Relaxed structures: SrRuO3

Biaxial strain was applied to SrRuO3 in the (001) plane. Positive strain is tensile. Indices refer to the conventional cell of the ordered crystal (I4/mcm). The atoms and the rest of the lattice relaxed, so that the only stress is the imposed one.

SrRuO3 (I4/mcm), -1.2% biaxial strain in the (001) plane, spin-polarized, relaxed in PBE (GPAW):
{"group": "I4/mcm", "cell": {"a": 5.487, "c": 8.113}, "sites": [["O", "4a", 0, 0, 0.25], ["O", "8h", 0.2002, 0.2998, 0.5], ["Ru", "4c", 0, 0, 0], ["Sr", "4b", 0, 0.5, 0.25]]}

SrRuO3 (I4/mcm), +1.2% biaxial strain in the (001) plane, spin-polarized, relaxed in PBE (GPAW):
{"group": "I4/mcm", "cell": {"a": 5.621, "c": 7.956}, "sites": [["O", "4a", 0, 0, 0.25], ["O", "8h", 0.207, 0.293, 0.5], ["Ru", "4c", 0, 0, 0], ["Sr", "4b", 0, 0.5, 0.25]]}

SrRuO3 (I4/mcm), +2.4% biaxial strain in the (001) plane, spin-polarized, relaxed in PBE (GPAW):
{"group": "I4/mcm", "cell": {"a": 5.687, "c": 7.886}, "sites": [["O", "4a", 0, 0, 0.25], ["O", "8h", 0.2095, 0.2905, 0.5], ["Ru", "4c", 0, 0, 0], ["Sr", "4b", 0, 0.5, 0.25]]}

SrRuO3 (I4/mcm), +2.4% biaxial strain in the (001) plane, other dimensions held, spin-polarized, relaxed in PBE (GPAW):
{"group": "I4/mcm", "cell": {"a": 5.687, "c": 8.031}, "sites": [["O", "4a", 0, 0, 0.25], ["O", "8h", 0.208, 0.292, 0.5], ["Ru", "4c", 0, 0, 0], ["Sr", "4b", 0, 0.5, 0.25]]}
